Relaxed structures: Sn2S3Se

Biaxial strain was applied to Sn2S3Se in the (0001) plane. Positive strain is tensile. The atoms and the rest of the lattice relaxed, so that the only stress is the imposed one.

Sn2S3Se (P3m1), relaxed in PBE+D3(BJ) (VASP):
{"group": "P3m1", "cell": {"a": 3.709, "c": 23.51}, "sites": [["S", "1a", 0, 0, 0.2548], ["S", "1a", 0, 0, 0.5003], ["S", "1a", 0, 0, 0.7457], ["S", "1b", "1/3", "2/3", 0.6249], ["S", "1c", "2/3", "1/3", 0.3795], ["S", "1c", "2/3", "1/3", 0.8704], ["Se", "1a", 0, 0, 0.9925], ["Se", "1b", "1/3", "2/3", 0.1317], ["Sn", "1b", "1/3", "2/3", 0.3174], ["Sn", "1b", "1/3", "2/3", 0.808], ["Sn", "1c", "2/3", "1/3", 0.0622], ["Sn", "1c", "2/3", "1/3", 0.5627]]}

Sn2S3Se (P3m1), -2% biaxial strain in the (0001) plane, relaxed in PBE+D3(BJ) (VASP):
{"group": "P3m1", "cell": {"a": 3.635, "c": 23.876}, "sites": [["S", "1a", 0, 0, 0.2545], ["S", "1a", 0, 0, 0.5002], ["S", "1a", 0, 0, 0.7457], ["S", "1b", "1/3", "2/3", 0.625], ["S", "1c", "2/3", "1/3", 0.3794], ["S", "1c", "2/3", "1/3", 0.8706], ["Se", "1a", 0, 0, 0.9928], ["Se", "1b", "1/3", "2/3", 0.1318], ["Sn", "1b", "1/3", "2/3", 0.3171], ["Sn", "1b", "1/3", "2/3", 0.8081], ["Sn", "1c", "2/3", "1/3", 0.0623], ["Sn", "1c", "2/3", "1/3", 0.5626]]}

Sn2S3Se (P3m1), -1% biaxial strain in the (0001) plane, relaxed in PBE+D3(BJ) (VASP):
{"group": "P3m1", "cell": {"a": 3.672, "c": 23.693}, "sites": [["S", "1a", 0, 0, 0.2547], ["S", "1a", 0, 0, 0.5003], ["S", "1a", 0, 0, 0.7457], ["S", "1b", "1/3", "2/3", 0.6249], ["S", "1c", "2/3", "1/3", 0.3795], ["S", "1c", "2/3", "1/3", 0.8705], ["Se", "1a", 0, 0, 0.9926], ["Se", "1b", "1/3", "2/3", 0.1317], ["Sn", "1b", "1/3", "2/3", 0.3172], ["Sn", "1b", "1/3", "2/3", 0.8081], ["Sn", "1c", "2/3", "1/3", 0.0622], ["Sn", "1c", "2/3", "1/3", 0.5627]]}

Sn2S3Se (P3m1), +1% biaxial strain in the (0001) plane, relaxed in PBE+D3(BJ) (VASP):
{"group": "P3m1", "cell": {"a": 3.746, "c": 23.307}, "sites": [["S", "1a", 0, 0, 0.255], ["S", "1a", 0, 0, 0.5004], ["S", "1a", 0, 0, 0.7457], ["S", "1b", "1/3", "2/3", 0.6248], ["S", "1c", "2/3", "1/3", 0.3796], ["S", "1c", "2/3", "1/3", 0.8703], ["Se", "1a", 0, 0, 0.9923], ["Se", "1b", "1/3", "2/3", 0.1316], ["Sn", "1b", "1/3", "2/3", 0.3175], ["Sn", "1b", "1/3", "2/3", 0.808], ["Sn", "1c", "2/3", "1/3", 0.0621], ["Sn", "1c", "2/3", "1/3", 0.5627]]}

Sn2S3Se (P3m1), +2% biaxial strain in the (0001) plane, relaxed in PBE+D3(BJ) (VASP):
{"group": "P3m1", "cell": {"a": 3.783, "c": 23.097}, "sites": [["S", "1a", 0, 0, 0.2549], ["S", "1a", 0, 0, 0.5004], ["S", "1a", 0, 0, 0.7457], ["S", "1b", "1/3", "2/3", 0.6248], ["S", "1c", "2/3", "1/3", 0.3796], ["S", "1c", "2/3", "1/3", 0.8704], ["Se", "1a", 0, 0, 0.9922], ["Se", "1b", "1/3", "2/3", 0.1317], ["Sn", "1b", "1/3", "2/3", 0.3175], ["Sn", "1b", "1/3", "2/3", 0.8081], ["Sn", "1c", "2/3", "1/3", 0.062], ["Sn", "1c", "2/3", "1/3", 0.5627]]}

Sn2S3Se (P3m1), +2% biaxial strain in the (0001) plane, other dimensions held, relaxed in PBE+D3(BJ) (VASP):
{"group": "P3m1", "cell": {"a": 3.783, "c": 23.509}, "sites": [["S", "1a", 0, 0, 0.2558], ["S", "1a", 0, 0, 0.5013], ["S", "1a", 0, 0, 0.7468], ["S", "1b", "1/3", "2/3", 0.6239], ["S", "1c", "2/3", "1/3", 0.3785], ["S", "1c", "2/3", "1/3", 0.8695], ["Se", "1a", 0, 0, 0.9934], ["Se", "1b", "1/3", "2/3", 0.1307], ["Sn", "1b", "1/3", "2/3", 0.3173], ["Sn", "1b", "1/3", "2/3", 0.8081], ["Sn", "1c", "2/3", "1/3", 0.0621], ["Sn", "1c", "2/3", "1/3", 0.5627]]}
